Relaxed structures: AlInN2

A uniaxial stress strained AlInN2 along [0001]. Positive strain is tensile. Indices refer to the conventional cell of the ordered crystal (R-3m). The atoms and the rest of the lattice relaxed, so that the only stress is the imposed one.

AlInN2 (R-3m), relaxed in LDA (VASP):
{"group": "R-3m", "cell": {"a": 3.053, "c": 15.164}, "sites": [["Al", "3a", 0, 0, 0], ["In", "3b", 0, 0, 0.5], ["N", "6c", 0, 0, 0.2611]]}

AlInN2 (R-3m), +0.75% uniaxial strain along [0001], relaxed in LDA (VASP):
{"group": "R-3m", "cell": {"a": 3.049, "c": 15.278}, "sites": [["Al", "3a", 0, 0, 0], ["In", "3b", 0, 0, 0.5], ["N", "6c", 0, 0, 0.2611]]}

AlInN2 (R-3m), +1.5% uniaxial strain along [0001], relaxed in LDA (VASP):
{"group": "R-3m", "cell": {"a": 3.046, "c": 15.392}, "sites": [["Al", "3a", 0, 0, 0], ["In", "3b", 0, 0, 0.5], ["N", "6c", 0, 0, 0.2611]]}

AlInN2 (R-3m), +2.25% uniaxial strain along [0001], relaxed in LDA (VASP):
{"group": "R-3m", "cell": {"a": 3.042, "c": 15.506}, "sites": [["Al", "3a", 0, 0, 0], ["In", "3b", 0, 0, 0.5], ["N", "6c", 0, 0, 0.2612]]}

AlInN2 (R-3m), +2.25% uniaxial strain along [0001], other dimensions held, relaxed in LDA (VASP):
{"group": "R-3m", "cell": {"a": 3.053, "c": 15.506}, "sites": [["Al", "3a", 0, 0, 0], ["In", "3b", 0, 0, 0.5], ["N", "6c", 0, 0, 0.2611]]}
